Relaxed structures: Cu2O

The amount of N in Cu2O was varied, by putting it in place of one O atom in cells of 24 and 12 atoms. In each cell the atoms and the lattice relaxed.

Cu2O (Pn-3m), relaxed in PBEsol+D3 (GPAW):
{"group": "Pn-3m", "origin": 2, "cell": {"a": 4.229}, "sites": [["Cu", "4c", 0, 0, 0.5], ["O", "2a", 0.25, 0.25, 0.25]]}

N substituting for O in Cu2O (Pn-3m), 12.5% N, relaxed in r2SCAN (VASP):
{"group": "I-43m", "cell": {"a": 8.502}, "sites": [["Cu", "8c", 0.1225, 0.1225, 0.8775], ["Cu", "24g", 0.1249, 0.1249, 0.3741], ["N", "2a", 0, 0, 0], ["O", "6b", 0, 0, 0.5], ["O", "8c", 0.2489, 0.2489, 0.7511]]}

N substituting for O in Cu2O (Pn-3m), 12.5% N, relaxed in PBEsol+D3 (GPAW):
{"group": "I-43m", "cell": {"a": 8.441}, "sites": [["Cu", "8c", 0.1225, 0.1225, 0.8775], ["Cu", "24g", 0.1246, 0.1246, 0.3734], ["N", "2a", 0, 0, 0], ["O", "6b", 0, 0, 0.5], ["O", "8c", 0.2488, 0.2488, 0.7512]]}

N substituting for O in Cu2O (Pn-3m), 25% N, relaxed in r2SCAN (VASP):
{"group": "F-43m", "cell": {"a": 8.488}, "sites": [["Cu", "16e", 0.125, 0.125, 0.125], ["Cu", "16e", 0.1267, 0.1267, 0.6267], ["N", "4d", 0.25, 0.25, 0.75], ["O", "4a", 0, 0, 0], ["O", "4b", 0, 0, 0.5], ["O", "4c", 0.25, 0.25, 0.25]]}

N substituting for O in Cu2O (Pn-3m), 25% N, relaxed in PBEsol+D3 (GPAW):
{"group": "F-43m", "cell": {"a": 8.426}, "sites": [["Cu", "16e", 0.125, 0.125, 0.125], ["Cu", "16e", 0.1267, 0.1267, 0.6267], ["N", "4d", 0.25, 0.25, 0.75], ["O", "4a", 0, 0, 0], ["O", "4b", 0, 0, 0.5], ["O", "4c", 0.25, 0.25, 0.25]]}
